Relaxed structures: MoW5Ir4Ni2

Biaxial strain was applied to MoW5Ir4Ni2 in the (001) plane. Positive strain is tensile. Indices refer to the conventional cell of the ordered crystal (Cm). On the hexagonal axes of the simpler crystal in which W and Mo aren't told apart, (001) is of the type {10-11}. The atoms and the rest of the lattice relaxed, so that the only stress is the imposed one.

MoW5Ir4Ni2 (Cm), -2.4% biaxial strain in the (001) plane, relaxed in r2SCAN:
{"group": "Cm", "cell": {"a": 26.072, "b": 2.688, "c": 4.904, "beta": 99.98}, "sites": [["Ir", "2a", 0.1643, 0, 0.8323], ["Ir", "2a", 0.1644, 0.5, 0.3321], ["Ir", "2a", 0.3357, 0.5, 0.499], ["Ir", "2a", 0.3357, 0, 0.9991], ["Mo", "2a", 0.4214, 0, 0.7543], ["Ni", "2a", 0.0001, 0, 0.6562], ["Ni", "2a", 0.4999, 0, 0.1625], ["W", "2a", 0.0784, 0.5, 0.9182], ["W", "2a", 0.0788, 0, 0.4184], ["W", "2a", 0.25, 0, 0.5862], ["W", "2a", 0.2501, 0.5, 0.0861], ["W", "2a", 0.4211, 0.5, 0.2556]]}

MoW5Ir4Ni2 (Cm), -2.4% biaxial strain in the (001) plane, relaxed in PBEsol:
{"group": "Cm", "cell": {"a": 25.936, "b": 2.68, "c": 4.884, "beta": 100.03}, "sites": [["Ir", "2a", 0.1643, 0, 0.8318], ["Ir", "2a", 0.1643, 0.5, 0.3315], ["Ir", "2a", 0.3358, 0.5, 0.4997], ["Ir", "2a", 0.3359, 0, 0.9994], ["Mo", "2a", 0.4214, 0, 0.7548], ["Ni", "2a", 0.4999, 0, 0.1623], ["Ni", "2a", 0.5, 0.5, 0.6567], ["W", "2a", 0.0784, 0.5, 0.9176], ["W", "2a", 0.0787, 0, 0.4179], ["W", "2a", 0.25, 0, 0.5861], ["W", "2a", 0.2501, 0.5, 0.0862], ["W", "2a", 0.4211, 0.5, 0.256]]}

MoW5Ir4Ni2 (Cm), -1.2% biaxial strain in the (001) plane, relaxed in r2SCAN:
{"group": "Cm", "cell": {"a": 26.393, "b": 2.721, "c": 4.846, "beta": 100.13}, "sites": [["Ir", "2a", 0.1645, 0, 0.832], ["Ir", "2a", 0.1645, 0.5, 0.3319], ["Ir", "2a", 0.3354, 0.5, 0.5001], ["Ir", "2a", 0.3355, 0, 0.0003], ["Mo", "2a", 0.421, 0, 0.7536], ["Ni", "2a", 0.0002, 0, 0.6601], ["Ni", "2a", 0.5, 0, 0.1654], ["W", "2a", 0.0788, 0.5, 0.9159], ["W", "2a", 0.0791, 0, 0.416], ["W", "2a", 0.25, 0, 0.5849], ["W", "2a", 0.2501, 0.5, 0.0849], ["W", "2a", 0.4208, 0.5, 0.2549]]}

MoW5Ir4Ni2 (Cm), -1.2% biaxial strain in the (001) plane, relaxed in PBEsol:
{"group": "Cm", "cell": {"a": 26.255, "b": 2.713, "c": 4.827, "beta": 100.17}, "sites": [["Ir", "2a", 0.1644, 0, 0.8317], ["Ir", "2a", 0.1645, 0.5, 0.3316], ["Ir", "2a", 0.3356, 0.5, 0.5005], ["Ir", "2a", 0.3357, 0, 0.0006], ["Mo", "2a", 0.421, 0, 0.7539], ["Ni", "2a", 0.0001, 0, 0.6606], ["Ni", "2a", 0.4999, 0, 0.165], ["W", "2a", 0.0788, 0.5, 0.9155], ["W", "2a", 0.079, 0, 0.4157], ["W", "2a", 0.25, 0, 0.5848], ["W", "2a", 0.2501, 0.5, 0.0849], ["W", "2a", 0.4209, 0.5, 0.2552]]}

MoW5Ir4Ni2 (Cm), +1.2% biaxial strain in the (001) plane, relaxed in r2SCAN:
{"group": "Cm", "cell": {"a": 26.952, "b": 2.787, "c": 4.725, "beta": 99.6}, "sites": [["Ir", "2a", 0.1649, 0, 0.4989], ["Ir", "2a", 0.165, 0.5, 0.999], ["Ir", "2a", 0.3349, 0.5, 0.1658], ["Ir", "2a", 0.335, 0, 0.6658], ["Mo", "2a", 0.4203, 0, 0.0869], ["Ni", "2a", 0.0003, 0, 0.3332], ["Ni", "2a", 0.5, 0, 0.8282], ["W", "2a", 0.0795, 0.5, 0.2498], ["W", "2a", 0.0797, 0, 0.7501], ["W", "2a", 0.25, 0, 0.9183], ["W", "2a", 0.2501, 0.5, 0.4186], ["W", "2a", 0.4203, 0.5, 0.5853]]}

MoW5Ir4Ni2 (Cm), +1.2% biaxial strain in the (001) plane, relaxed in PBEsol:
{"group": "Cm", "cell": {"a": 26.816, "b": 2.779, "c": 4.71, "beta": 99.64}, "sites": [["Ir", "2a", 0.1648, 0, 0.4987], ["Ir", "2a", 0.1649, 0.5, 0.9989], ["Ir", "2a", 0.3351, 0.5, 0.1662], ["Ir", "2a", 0.3352, 0, 0.6663], ["Mo", "2a", 0.4203, 0, 0.087], ["Ni", "2a", 0.0002, 0, 0.3326], ["Ni", "2a", 0.4999, 0, 0.8283], ["W", "2a", 0.0795, 0.5, 0.2495], ["W", "2a", 0.0797, 0, 0.7498], ["W", "2a", 0.25, 0, 0.9184], ["W", "2a", 0.2501, 0.5, 0.4186], ["W", "2a", 0.4203, 0.5, 0.5857]]}

MoW5Ir4Ni2 (Cm), +2.4% biaxial strain in the (001) plane, relaxed in r2SCAN:
{"group": "Cm", "cell": {"a": 27.175, "b": 2.82, "c": 4.676, "beta": 98.79}, "sites": [["Ir", "2a", 0.1653, 0.5, 0.3372], ["Ir", "2a", 0.1655, 0, 0.8373], ["Ir", "2a", 0.3347, 0, 0.9986], ["Ir", "2a", 0.3348, 0.5, 0.4987], ["Mo", "2a", 0.08, 0.5, 0.9158], ["Ni", "2a", 0.4996, 0.5, 0.6704], ["Ni", "2a", 0.5, 0, 0.1752], ["W", "2a", 0.0801, 0, 0.4174], ["W", "2a", 0.2499, 0, 0.5798], ["W", "2a", 0.2501, 0.5, 0.0801], ["W", "2a", 0.42, 0.5, 0.2446], ["W", "2a", 0.4201, 0, 0.7449]]}

MoW5Ir4Ni2 (Cm), +2.4% biaxial strain in the (001) plane, relaxed in PBEsol:
{"group": "Cm", "cell": {"a": 27.043, "b": 2.812, "c": 4.662, "beta": 98.87}, "sites": [["Ir", "2a", 0.1651, 0, 0.5008], ["Ir", "2a", 0.1652, 0.5, 0.0009], ["Ir", "2a", 0.3348, 0.5, 0.1636], ["Ir", "2a", 0.3349, 0, 0.6636], ["Mo", "2a", 0.4199, 0, 0.0847], ["Ni", "2a", 0.0003, 0, 0.3291], ["Ni", "2a", 0.5, 0, 0.8249], ["W", "2a", 0.0798, 0.5, 0.2544], ["W", "2a", 0.08, 0, 0.7546], ["W", "2a", 0.25, 0, 0.92], ["W", "2a", 0.2501, 0.5, 0.4202], ["W", "2a", 0.42, 0.5, 0.5834]]}

MoW5Ir4Ni2 (Cm), +2.4% biaxial strain in the (001) plane, other dimensions held, relaxed in r2SCAN:
{"group": "Cm", "cell": {"a": 27.277, "b": 2.82, "c": 4.787, "beta": 99.64}, "sites": [["Ir", "2a", 0.1653, 0.5, 0.3344], ["Ir", "2a", 0.1655, 0, 0.8344], ["Ir", "2a", 0.3348, 0, 0.0007], ["Ir", "2a", 0.3349, 0.5, 0.5009], ["Mo", "2a", 0.0801, 0.5, 0.9137], ["Ni", "2a", 0.4995, 0.5, 0.6654], ["Ni", "2a", 0.4999, 0, 0.1718], ["W", "2a", 0.0803, 0, 0.4156], ["W", "2a", 0.2499, 0, 0.5816], ["W", "2a", 0.25, 0.5, 0.082], ["W", "2a", 0.4197, 0.5, 0.2496], ["W", "2a", 0.4199, 0, 0.7499]]}

MoW5Ir4Ni2 (Cm), +2.4% biaxial strain in the (001) plane, other dimensions held, relaxed in PBEsol:
{"group": "Cm", "cell": {"a": 27.134, "b": 2.812, "c": 4.77, "beta": 99.65}, "sites": [["Ir", "2a", 0.165, 0, 0.4991], ["Ir", "2a", 0.1651, 0.5, 0.9992], ["Ir", "2a", 0.3347, 0.5, 0.166], ["Ir", "2a", 0.3349, 0, 0.666], ["Mo", "2a", 0.4198, 0, 0.0863], ["Ni", "2a", 0.0004, 0, 0.3339], ["Ni", "2a", 0.5, 0, 0.8283], ["W", "2a", 0.08, 0.5, 0.2499], ["W", "2a", 0.0802, 0, 0.7502], ["W", "2a", 0.25, 0, 0.9181], ["W", "2a", 0.2501, 0.5, 0.4184], ["W", "2a", 0.4198, 0.5, 0.5847]]}
